Relaxed structures: Hf3N4

In Hf3N4, one Hf atom in 24 was replaced by Mg or Te. All runs used one cell of 56 atoms, in which the atoms and the lattice relaxed.

Hf3N4 (I-43d), relaxed in r2SCAN+rVV10:
{"group": "I-43d", "cell": {"a": 6.686}, "sites": [["Hf", "12a", 0, 0.25, 0.375], ["N", "16c", 0.0661, 0.0661, 0.0661]]}

Mg substituting for Hf in Hf3N4 (I-43d), 1 in 24, relaxed in r2SCAN:
{"group": "I-4", "cell": {"a": 9.485, "c": 13.398}, "sites": [["Hf", "2a", 0, 0, 0], ["Hf", "2b", 0, 0, 0.5], ["Hf", "2d", 0, 0.5, 0.75], ["Hf", "8g", 0.0581, 0.1952, 0.3104], ["Hf", "8g", 0.0617, 0.6831, 0.0659], ["Hf", "8g", 0.062, 0.6901, 0.5642], ["Hf", "8g", 0.0628, 0.1879, 0.8118], ["Hf", "8g", 0.2493, 0.7504, 0.8768], ["Mg", "2c", 0, 0.5, 0.25], ["N", "8g", 0.0594, 0.6253, 0.9056], ["N", "8g", 0.0602, 0.1251, 0.1549], ["N", "8g", 0.0603, 0.126, 0.6541], ["N", "8g", 0.0617, 0.6284, 0.4097], ["N", "8g", 0.1235, 0.1902, 0.4686], ["N", "8g", 0.1247, 0.6889, 0.7211], ["N", "8g", 0.1255, 0.6923, 0.2225], ["N", "8g", 0.1274, 0.1878, 0.9687]]}

Mg substituting for Hf in Hf3N4 (I-43d), 1 in 24, relaxed in PBEsol:
{"group": "I-4", "cell": {"a": 9.406, "c": 13.315}, "sites": [["Hf", "2b", 0, 0, 0.5], ["Hf", "2c", 0, 0.5, 0.25], ["Hf", "2d", 0, 0.5, 0.75], ["Hf", "8g", 0.0596, 0.6934, 0.0607], ["Hf", "8g", 0.0618, 0.1833, 0.8159], ["Hf", "8g", 0.0624, 0.1894, 0.314], ["Hf", "8g", 0.0628, 0.6876, 0.562], ["Hf", "8g", 0.2497, 0.2501, 0.6264], ["Mg", "2a", 0, 0, 0], ["N", "8g", 0.0557, 0.1253, 0.6539], ["N", "8g", 0.056, 0.6256, 0.4026], ["N", "8g", 0.0566, 0.625, 0.9029], ["N", "8g", 0.0582, 0.1286, 0.1578], ["N", "8g", 0.1238, 0.6938, 0.2208], ["N", "8g", 0.1248, 0.1929, 0.4729], ["N", "8g", 0.1261, 0.1958, 0.9739], ["N", "8g", 0.1269, 0.6919, 0.7206]]}

Mg substituting for Hf in Hf3N4 (I-43d), 1 in 24, relaxed in r2SCAN+rVV10:
{"group": "I-4", "cell": {"a": 9.454, "c": 13.364}, "sites": [["Hf", "2a", 0, 0, 0], ["Hf", "2b", 0, 0, 0.5], ["Hf", "2d", 0, 0.5, 0.75], ["Hf", "8g", 0.0586, 0.1947, 0.3105], ["Hf", "8g", 0.0617, 0.6831, 0.0659], ["Hf", "8g", 0.0622, 0.6898, 0.5641], ["Hf", "8g", 0.0628, 0.1877, 0.8119], ["Hf", "8g", 0.2494, 0.7503, 0.8767], ["Mg", "2c", 0, 0.5, 0.25], ["N", "8g", 0.0583, 0.6253, 0.9051], ["N", "8g", 0.0591, 0.1258, 0.6537], ["N", "8g", 0.0592, 0.1251, 0.1543], ["N", "8g", 0.0607, 0.6284, 0.4092], ["N", "8g", 0.1236, 0.1912, 0.4692], ["N", "8g", 0.1248, 0.6901, 0.7216], ["N", "8g", 0.1256, 0.6931, 0.2228], ["N", "8g", 0.1273, 0.1889, 0.9692]]}

Te substituting for Hf in Hf3N4 (I-43d), 1 in 24, relaxed in r2SCAN:
{"group": "I-4", "cell": {"a": 9.523, "c": 13.436}, "sites": [["Hf", "2a", 0, 0, 0], ["Hf", "2b", 0, 0, 0.5], ["Hf", "2d", 0, 0.5, 0.75], ["Hf", "8g", 0.0609, 0.1893, 0.8128], ["Hf", "8g", 0.0617, 0.6883, 0.5629], ["Hf", "8g", 0.0627, 0.1845, 0.3126], ["Hf", "8g", 0.0633, 0.689, 0.0623], ["Hf", "8g", 0.2493, 0.7503, 0.3745], ["N", "8g", 0.0585, 0.1251, 0.655], ["N", "8g", 0.061, 0.6254, 0.9061], ["N", "8g", 0.0615, 0.1251, 0.1552], ["N", "8g", 0.0622, 0.6272, 0.4074], ["N", "8g", 0.1233, 0.6883, 0.7196], ["N", "8g", 0.1246, 0.1886, 0.9693], ["N", "8g", 0.1253, 0.1889, 0.4697], ["N", "8g", 0.1319, 0.6961, 0.2202], ["Te", "2c", 0, 0.5, 0.25]]}

Te substituting for Hf in Hf3N4 (I-43d), 1 in 24, relaxed in PBEsol:
{"group": "I-4", "cell": {"a": 9.44, "c": 13.325}, "sites": [["Hf", "2a", 0, 0, 0], ["Hf", "2b", 0, 0, 0.5], ["Hf", "2d", 0, 0.5, 0.75], ["Hf", "8g", 0.0606, 0.189, 0.8128], ["Hf", "8g", 0.0622, 0.6882, 0.5631], ["Hf", "8g", 0.0625, 0.1851, 0.3126], ["Hf", "8g", 0.0632, 0.6889, 0.0622], ["Hf", "8g", 0.2494, 0.7504, 0.3748], ["N", "8g", 0.0541, 0.1251, 0.6526], ["N", "8g", 0.0558, 0.6251, 0.9036], ["N", "8g", 0.0562, 0.1251, 0.1527], ["N", "8g", 0.0573, 0.6275, 0.4053], ["N", "8g", 0.1237, 0.6935, 0.7223], ["N", "8g", 0.1247, 0.1937, 0.9718], ["N", "8g", 0.1253, 0.1938, 0.4722], ["N", "8g", 0.1314, 0.7003, 0.2225], ["Te", "2c", 0, 0.5, 0.25]]}

Te substituting for Hf in Hf3N4 (I-43d), 1 in 24, relaxed in r2SCAN+rVV10:
{"group": "I-4", "cell": {"a": 9.49, "c": 13.393}, "sites": [["Hf", "2a", 0, 0, 0], ["Hf", "2b", 0, 0, 0.5], ["Hf", "2d", 0, 0.5, 0.75], ["Hf", "8g", 0.0608, 0.1892, 0.8128], ["Hf", "8g", 0.0619, 0.6882, 0.563], ["Hf", "8g", 0.0626, 0.1848, 0.3126], ["Hf", "8g", 0.0632, 0.6889, 0.0623], ["Hf", "8g", 0.2494, 0.7504, 0.3747], ["N", "8g", 0.0573, 0.1251, 0.6543], ["N", "8g", 0.0595, 0.6253, 0.9054], ["N", "8g", 0.06, 0.1251, 0.1545], ["N", "8g", 0.0608, 0.6273, 0.4068], ["N", "8g", 0.1234, 0.6898, 0.7204], ["N", "8g", 0.1247, 0.19, 0.97], ["N", "8g", 0.1253, 0.1903, 0.4704], ["N", "8g", 0.1316, 0.6972, 0.2209], ["Te", "2c", 0, 0.5, 0.25]]}
